Orthorhombic RuPdO4 from first principles

The starting structure is a calculated one from the Open Quantum Materials Database.

How was it computed?
r2SCAN: meta-GGA DFT (our DFT code), gave the structure
PBEsol: plane-wave DFT (our DFT code), relaxed for itself

Computing times, on virtual CPUs of a shared AMD EPYC server
Method | k-points | One run
r2SCAN (our DFT code) | 8×8×11 | 54 s on 1 CPU
r2SCAN (VASP) | 8×8×11 | not given
PBEsol (our DFT code) | 8×8×11 | 34 s on 1 CPU
TPSS (VASP) | 8×8×11 | not given
rMS-RPBEl (VASP) | 8×8×11 | not given
HSE06 (our DFT code) | 7×7×9 | 96 s on 2 CPUs
PBEsol+DMFT (w2dynamics) | 16×10×10 | not given
One run is the wall time to compute the 6-atom cell from scratch, at fixed geometry with those k-points, plus any analysis of its bands, orbitals and charges, which differs between methods. DMFT's k-points and times are for primitive cells, which can have fewer atoms, and one run covers its bands and all the iterations of its loop.

The plasma energy is the unscreened one, from the bands' slopes on the Fermi surface, which was sampled on a fine grid of its own, and not on the k-mesh. It is not the plasmon's energy, which is shifted by transitions between bands. Among metals that have been measured, Drude fits to optical data mostly come within 10% of such values for simple and noble metals. They are up to about 40% lower for transition metals and their compounds, and lower still for strongly correlated ones. The mean over directions is a root mean square. The product ρλ of resistivity and mean free path follows from the Fermi surface alone, which was sampled on a fine grid of its own, and not on the k-mesh. It assumes one mean free path λ for all electrons, and gives neither ρ nor λ by itself. The smaller it is, the less resistivity a thin film's or wire's surfaces add. As a guide to real films it is rough: among metals that have been measured, fits to resistivity against thickness match it for some, and are larger for most, at times tenfold. The mean over directions is a harmonic one.

Where are the atoms?
The crystal is orthorhombic (Cmmm). Its primitive cell in JSON:
{"lattice_angstrom": [[3.1674, -3.1919, 0.0], [3.1674, 3.1919, 0.0], [0.0, 0.0, 3.1483]], "species": ["O", "O", "O", "O", "Ru", "Pd"], "fractional": [[0.2033, 0.2033, 0.5], [0.7967, 0.7967, 0.5], [0.6886, 0.3114, 0.0], [0.3114, 0.6886, 0.0], [0.5, 0.5, 0.5], [0.0, 0.0, 0.0]]}

What is known of its stability?
At 0 K, PBEsol finds it unstable, with imaginary vibration at the zone centre (down to 97i cm⁻¹).

What does the calculation predict?
Formation energy (eV/atom): r2SCAN gives −0.836, PBEsol gives −0.801
Volume per atom (Å³): r2SCAN gives 10.61, PBEsol gives 10.51
Drude plasma energy (mean over directions), in eV: PBEsol gives 2.96
Resistivity times mean free path, ρλ (mean over directions), in 10⁻¹⁶ Ω m²: PBEsol gives 16.3

It has no band gap in r2SCAN, and the states at the Fermi level are mainly O p and Ru d. It has none in HSE06 either. Dynamical mean-field theory (PBEsol+DMFT in w2dynamics; U = 5.2 eV and J = 0.7 eV on Pd d; U = 4.8 eV and J = 0.62 eV on Ru d; a static U of 8 eV on O p) describes the paramagnet at 600 K. Such results depend on U and J, and some true Mott insulators stay metals. The paramagnet is a bad metal, in which d electrons of Ru scatter too strongly to form quasiparticles, so it has no mass enhancement. It has unscreened d moments of up to 1.6 μB.